Relaxed structures: NaBi3

Films of NaBi3 with (0001) faces were cut to different thicknesses. Each has the bulk's composition, and bare surfaces. The in-plane lattice was held at the bulk's, and all atoms relaxed.

NaBi3 (P63/mmc), relaxed in PBEsol (VASP):
{"group": "P6_3/mmc", "cell": {"a": 6.953, "c": 5.591}, "sites": [["Bi", "6h", 0.1655, 0.3311, 0.25], ["Na", "2d", "1/3", "2/3", 0.75]]}

The (0001) surface of NaBi3 (P63/mmc), 5.6 Å film, relaxed in PBEsol (VASP):
8
Lattice="6.9526 0 0 -3.4763 6.0211 0 0 0 15.7957" pbc="T T F"
Na 0 4.014 6.173
Bi 1.811 1.045 6.639
Bi 5.142 1.045 6.639
Bi 3.476 3.93 6.639
Bi 0 2.091 9.157
Bi -1.666 4.976 9.157
Bi 1.666 4.976 9.157
Na 3.476 2.007 9.623

The (0001) surface of NaBi3 (P63/mmc), 8.4 Å film, relaxed in PBEsol (VASP):
12
Lattice="6.9526 0 0 -3.4763 6.0211 0 0 0 18.5914" pbc="T T F"
Na 0 4.014 6.182
Bi 1.679 0.969 6.55
Bi 5.274 0.969 6.55
Bi 3.476 4.083 6.55
Bi 0 1.903 9.296
Na 3.476 2.007 9.296
Bi -1.828 5.069 9.296
Bi 1.828 5.069 9.296
Bi 1.679 0.969 12.041
Bi 5.274 0.969 12.041
Bi 3.476 4.083 12.041
Na 0 4.014 12.41

The (0001) surface of NaBi3 (P63/mmc), 11.2 Å film, relaxed in PBEsol (VASP):
16
Lattice="6.9526 0 0 -3.4763 6.0211 0 0 0 21.387" pbc="T T F"
Na 0 4.014 6.217
Bi 1.8 1.039 6.623
Bi 5.152 1.039 6.623
Bi 3.476 3.942 6.623
Bi 0 2.008 9.219
Bi -1.737 5.017 9.219
Bi 1.737 5.017 9.219
Na 3.476 2.007 9.381
Na 0 4.014 12.006
Bi 1.739 1.004 12.168
Bi 5.214 1.004 12.168
Bi 3.476 4.013 12.168
Bi 0 2.079 14.764
Bi -1.676 4.982 14.764
Bi 1.676 4.982 14.764
Na 3.476 2.007 15.17
